Relaxed structures: La2YCu3O6

Films of La2YCu3O6 with (110) faces were cut to different thicknesses. Each has the bulk's composition, and bare surfaces. Indices refer to the conventional cell of the ordered crystal (C2/m). The in-plane lattice was held at the bulk's, and all atoms relaxed.

La2YCu3O6 (C2/m), relaxed in PBEsol (VASP):
{"group": "C2/m", "cell": {"a": 15.582, "b": 3.711, "c": 7.055, "beta": 98.85}, "sites": [["Cu", "2a", 0, 0, 0], ["Cu", "4i", 0.1619, 0.5, 0.326], ["La", "4i", 0.1647, 0.5, 0.8259], ["O", "4i", 0.0649, 0, 0.8093], ["O", "4i", 0.0886, 0.5, 0.4988], ["O", "4i", 0.2369, 0.5, 0.1564], ["Y", "2c", 0, 0, 0.5]]}

The (110) surface of La2YCu3O6 (C2/m), 3.6 Å film, relaxed in PBEsol (VASP):
12
Lattice="7.0547 0.0001 0 -1.1995 7.9189 0 0 0 15.969" pbc="T T F"
O 2.52 7.03 6.743
Cu 3.997 6.056 6.892
O 5.453 5.039 7.02
La 0.52 5.931 7.133
O 5.504 1.733 7.854
Cu 0 0.87 7.984
Y 3.527 0.87 7.984
O 1.551 0.006 8.114
La 5.335 3.727 8.836
O 0.403 4.619 8.949
Cu 1.859 3.602 9.077
O 3.335 2.628 9.226

The (110) surface of La2YCu3O6 (C2/m), 7.2 Å film, relaxed in PBEsol (VASP):
24
Lattice="7.0547 0.0001 0 -1.1995 7.9189 0 0 0 19.577" pbc="T T F"
O 2.439 7.103 6.657
Cu 3.929 6.138 6.856
La 0.369 6.168 6.905
O 5.402 5.151 6.979
O 5.61 1.785 7.984
Y 3.784 0.669 8.248
Cu 0.041 0.855 8.323
O 0.398 7.854 8.413
O 0.51 4.947 8.827
La 5.372 3.849 8.914
Cu 1.83 3.765 9.091
O 3.218 2.638 9.25
O 2.637 7.89 10.327
Cu 4.025 6.763 10.486
O 5.346 5.581 10.75
La 0.484 6.679 10.663
O 5.457 2.674 11.164
Cu -0.041 1.754 11.254
Y 3.271 1.94 11.329
O 1.445 0.824 11.593
O 0.453 5.377 12.598
Cu 1.926 4.39 12.721
La 5.487 4.36 12.672
O 3.417 3.425 12.92

The (110) surface of La2YCu3O6 (C2/m), 10.8 Å film, relaxed in PBEsol (VASP):
36
Lattice="7.0547 0.0001 0 -1.1995 7.9189 0 0 0 23.185" pbc="T T F"
O 2.481 7.074 6.706
La 0.49 5.983 6.869
Cu 3.99 6.143 6.951
O 5.466 5.154 7.072
O 5.526 1.791 7.897
Cu -0.065 0.798 8.093
Y 3.685 0.735 8.221
O 0.313 7.842 8.212
O 0.577 4.923 8.886
La 5.391 3.796 9.001
Cu 1.92 3.776 9.229
O 3.264 2.611 9.468
O 2.523 7.833 10.233
Cu 3.924 6.724 10.422
La 0.296 6.834 10.439
O 5.312 5.618 10.65
O 5.559 2.697 11.277
Cu 0 1.739 11.592
Y 3.527 1.739 11.592
O 1.496 0.782 11.908
O 0.543 5.779 12.535
La 5.559 4.564 12.746
Cu 1.932 4.674 12.763
O 3.333 3.564 12.952
O 3.791 0.868 13.717
Cu 3.935 7.622 13.956
La 0.464 7.601 14.184
O 5.279 6.475 14.299
Y 3.369 2.744 14.964
O 5.542 3.555 14.973
Cu 0.065 2.681 15.092
O 1.529 1.688 15.288
O 0.389 6.243 16.113
Cu 1.866 5.254 16.234
La 5.365 5.414 16.316
O 3.375 4.324 16.479
